RuCu5Pd3 (Imm2)

This crystal was modelled from CoPd8 (I4/mmm) by replacing 62.5% of the Pd by Cu in an ordered pattern, then replacing Co by Ru.

How was it computed?
VASP relaxed the cell in PBEsol, with PBE PAW potentials (Cu, Ru_pv, Pd), a 500 eV cutoff, Gaussian smearing of 0.1 eV. That geometry also served for r2SCAN (GPAW) and TASK (VASP). A copy was also relaxed with the machine-learned potential SevenNet-0.

Computing times, on virtual CPUs of a shared Intel Xeon server
Method | k-points | One run
PBEsol (VASP) | 10×10×10 | not given
r2SCAN (GPAW) | 10×10×10 | 74 min on 8 CPUs
TASK (VASP) | 10×10×10 | not given
SevenNet-0 | n/a | under 1 s on 1 CPU
PBEsol+DMFT (w2dynamics) | 10×10×10 | not given
One run is the wall time to compute the 9-atom cell from scratch, at fixed geometry with those k-points, plus any analysis of its bands, orbitals and charges, which differs between methods. DMFT's k-points and times are for primitive cells, which can have fewer atoms, and one run covers its bands and all the iterations of its loop.

TASK is a meta-GGA for band gaps, whose exchange depends strongly on the kinetic energy density, with LDA correlation. The density of states is a broadened average over interpolated bands, and can be 20% or more from the value at the Fermi level itself. The spins were started parallel, and another order may lie lower.

What does the calculation predict?
Formation energy (eV/atom): PBEsol gives 0.077, SevenNet-0 gives 0.045
Spin moment per atom (μB): PBEsol gives 0.14, r2SCAN gives 0.30, TASK gives 0.32
Volume per atom (Å³): PBEsol gives 12.81, SevenNet-0 gives 13.39
Bulk modulus (GPa): SevenNet-0 gives 153
Density of states at E_F (states/eV per atom): PBEsol gives 0.93, r2SCAN gives 0.67, TASK gives 0.60

It has no band gap in PBEsol, and the states at the Fermi level are mainly Ru d, Pd d and Cu d. Dynamical mean-field theory (PBEsol+DMFT in w2dynamics; U = 5.1 eV and J = 0.7 eV on Pd d; U = 4.7 eV and J = 0.62 eV on Ru d) describes the paramagnet at 600 K. Such results depend on U and J. The paramagnet is a metal whose quasiparticles are damped, so its mass enhancement is rough. It has a mass enhancement of 1.5 and unscreened d moments of up to 0.9 μB.

What is known of its stability?
At 0 K, SevenNet-0 finds no imaginary vibration in a supercell of 72 atoms. In PBEsol it is unstable against its elements.

Where are the atoms?
Orthorhombic, Imm2 (No. 44), with a = 3.597 Å, b = 8.038 Å, c = 7.972 Å
Ru 2a (0, 0, 0.996)
Pd 4d (0, 0.333, 0.668), 2a (0, 0, 0.666)
Cu 4d (0, 0.332, 0.337), 2a (0, 0, 0.337), 4d (0, 0.334, 0.996)